Relaxed structures: TaIrRhZn

Superlattices of TaIrRhZn and TiIrRhZn were built with (001) interfaces. Each has n planes of Ta and then n of Ti, and n was varied. Each stands free: its atoms and lattice relaxed, so the two kinds of layer share one in-plane lattice. The two pure crystals are given unstrained, in the same structure.

TaIrRhZn (I-4m2), relaxed in PBEsol (Quantum ESPRESSO):
{"group": "I-4m2", "cell": {"a": 4.064, "c": 7.004}, "sites": [["Ir", "2c", 0, 0.5, 0.25], ["Rh", "2d", 0, 0.5, 0.75], ["Ta", "2a", 0, 0, 0], ["Zn", "2b", 0, 0, 0.5]]}

TaTiIr2Rh2Zn2 (P-4m2), 1 + 1 superlattice, relaxed in PBEsol (Quantum ESPRESSO):
{"group": "P-4m2", "cell": {"a": 4.139, "c": 6.607}, "sites": [["Ir", "2g", 0, 0.5, 0.2474], ["Rh", "2g", 0, 0.5, 0.7546], ["Ta", "1c", 0.5, 0.5, 0.5], ["Ti", "1a", 0, 0, 0], ["Zn", "1b", 0.5, 0.5, 0], ["Zn", "1d", 0, 0, 0.5]]}

TaTiIr2Rh2Zn2 (P-4m2), 2 + 2 superlattice, relaxed in r2SCAN (VASP):
{"group": "P-4m2", "cell": {"a": 4.185, "c": 13.158}, "sites": [["Ir", "1a", 0, 0, 0], ["Ir", "1d", 0, 0, 0.5], ["Ir", "2f", 0.5, 0.5, 0.2544], ["Rh", "1b", 0.5, 0.5, 0], ["Rh", "1c", 0.5, 0.5, 0.5], ["Rh", "2e", 0, 0, 0.2555], ["Ta", "2g", 0, 0.5, 0.8704], ["Ti", "2g", 0, 0.5, 0.3798], ["Zn", "2g", 0, 0.5, 0.1288], ["Zn", "2g", 0, 0.5, 0.6211]]}

TaTiIr2Rh2Zn2 (P-4m2), 2 + 2 superlattice, relaxed in PBEsol (Quantum ESPRESSO):
{"group": "P-4m2", "cell": {"a": 4.143, "c": 13.171}, "sites": [["Ir", "1a", 0, 0, 0], ["Ir", "1d", 0, 0, 0.5], ["Ir", "2f", 0.5, 0.5, 0.2548], ["Rh", "1b", 0.5, 0.5, 0], ["Rh", "1c", 0.5, 0.5, 0.5], ["Rh", "2e", 0, 0, 0.2559], ["Ta", "2g", 0, 0.5, 0.8702], ["Ti", "2g", 0, 0.5, 0.38], ["Zn", "2g", 0, 0.5, 0.1291], ["Zn", "2g", 0, 0.5, 0.6209]]}

TiIrRhZn (F-43m), relaxed in PBEsol (Quantum ESPRESSO):
{"group": "F-43m", "cell": {"a": 6.033}, "sites": [["Ir", "4c", 0.25, 0.25, 0.25], ["Rh", "4d", 0.25, 0.25, 0.75], ["Ti", "4a", 0, 0, 0], ["Zn", "4b", 0, 0, 0.5]]}
